Relaxed structures: CuInO2

Films of CuInO2 with (10-10) faces were cut to different thicknesses. Each has the bulk's composition, and bare surfaces. The in-plane lattice was held at the bulk's, and all atoms relaxed.

The (10-10) surface of CuInO2 (R-3m), 3.9 Å film, relaxed in PBE (Quantum ESPRESSO):
16
Lattice="3.3487 0 0 0 17.4774 0 0 0 15.91" pbc="T T F"
In 1.674 2.509 6.518
O 1.674 9.995 6.585
Cu 1.674 11.729 6.65
O 1.674 13.507 6.71
O 0 3.822 7.105
Cu 0 5.596 7.653
In 0 14.581 7.668
O 1.674 15.952 7.841
O 0 7.352 8.068
In 1.674 8.722 8.242
Cu 1.674 0.23 8.256
O 1.674 2.004 8.805
O 0 9.797 9.2
Cu 0 11.574 9.26
O 0 13.308 9.325
In 0 3.317 9.392

The (10-10) surface of CuInO2 (R-3m), 4.8 Å film, relaxed in PBE (Quantum ESPRESSO):
20
Lattice="3.3487 0 0 0 17.4774 0 0 0 16.8799" pbc="T T F"
In 1.674 2.844 6.335
O 1.674 13.643 6.603
O 1.674 10.089 6.802
Cu 1.674 11.81 6.857
O 0 3.977 7.307
O 0 7.571 7.616
In 0 14.464 7.594
Cu 0 5.807 7.669
Cu 1.674 0 8.44
O 1.674 1.817 8.396
In 1.674 8.739 8.44
O 1.674 15.66 8.484
Cu 0 11.671 9.211
In 0 3.014 9.286
O 0 9.906 9.264
O 0 13.501 9.573
Cu 1.674 5.667 10.022
O 1.674 7.389 10.078
O 1.674 3.834 10.277
In 1.674 14.634 10.545

The (10-10) surface of CuInO2 (R-3m), 5.8 Å film, relaxed in PBE (Quantum ESPRESSO):
24
Lattice="3.3487 0 0 0 17.4774 0 0 0 17.8499" pbc="T T F"
O 1.674 10.157 6.194
Cu 1.674 11.888 6.389
O 1.674 13.728 6.406
In 1.674 2.8 6.971
O 0 3.979 7.521
O 0 7.573 7.527
In 0 14.443 7.474
Cu 0 5.79 7.846
In 1.674 8.854 7.772
O 1.674 15.631 8.381
Cu 1.674 17.455 8.659
O 1.674 1.786 8.845
O 0 9.866 9.005
Cu 0 11.674 9.191
O 0 13.498 9.469
Cu 1.674 5.862 10.004
In 0 2.797 10.078
O 1.674 4.078 10.323
O 1.674 7.673 10.329
In 1.674 14.686 10.376
In 0 8.852 10.879
O 0 15.401 11.444
Cu 0 17.241 11.461
O 0 1.495 11.656
